Relaxed structures: Hf4Zr3Sn

A uniaxial stress strained Hf4Zr3Sn along [010]. Positive strain is tensile. Indices refer to the conventional cell of the ordered crystal (Pmm2). On the hexagonal axes of the simpler crystal in which Zr and Sn aren't told apart, [010] is of the type <0001>. The atoms and the rest of the lattice relaxed, so that the only stress is the imposed one.

Hf4Zr3Sn (Pmm2), -0.5% uniaxial strain along [010], relaxed in PBEsol (VASP):
{"group": "Pmm2", "cell": {"a": 3.199, "b": 10.017, "c": 5.423}, "sites": [["Hf", "2g", 0, 0.2445, 0.3389], ["Hf", "2h", 0.5, 0.2522, 0.8399], ["Sn", "1b", 0, 0.5, 0.0044], ["Zr", "1a", 0, 0, 0.984], ["Zr", "1c", 0.5, 0, 0.494], ["Zr", "1d", 0.5, 0.5, 0.4935]]}

Hf4Zr3Sn (Pmm2), -1% uniaxial strain along [010], relaxed in PBEsol (VASP):
{"group": "Pmm2", "cell": {"a": 3.205, "b": 9.966, "c": 5.428}, "sites": [["Hf", "2g", 0, 0.2446, 0.3389], ["Hf", "2h", 0.5, 0.2523, 0.8402], ["Sn", "1b", 0, 0.5, 0.0049], ["Zr", "1a", 0, 0, 0.9832], ["Zr", "1c", 0.5, 0, 0.4932], ["Zr", "1d", 0.5, 0.5, 0.494]]}

Hf4Zr3Sn (Pmm2), -1.5% uniaxial strain along [010], relaxed in PBEsol (VASP):
{"group": "Pmm2", "cell": {"a": 3.212, "b": 9.916, "c": 5.433}, "sites": [["Hf", "2g", 0, 0.2446, 0.3389], ["Hf", "2h", 0.5, 0.2523, 0.8405], ["Sn", "1b", 0, 0.5, 0.0053], ["Zr", "1a", 0, 0, 0.9825], ["Zr", "1c", 0.5, 0, 0.4924], ["Zr", "1d", 0.5, 0.5, 0.4944]]}

Hf4Zr3Sn (Pmm2), -1.5% uniaxial strain along [010], other dimensions held, relaxed in PBEsol (VASP):
{"group": "Pmm2", "cell": {"a": 3.192, "b": 9.916, "c": 5.418}, "sites": [["Hf", "2g", 0, 0.2447, 0.3386], ["Hf", "2h", 0.5, 0.2524, 0.8398], ["Sn", "1b", 0, 0.5, 0.0057], ["Zr", "1a", 0, 0, 0.9831], ["Zr", "1c", 0.5, 0, 0.4928], ["Zr", "1d", 0.5, 0.5, 0.495]]}
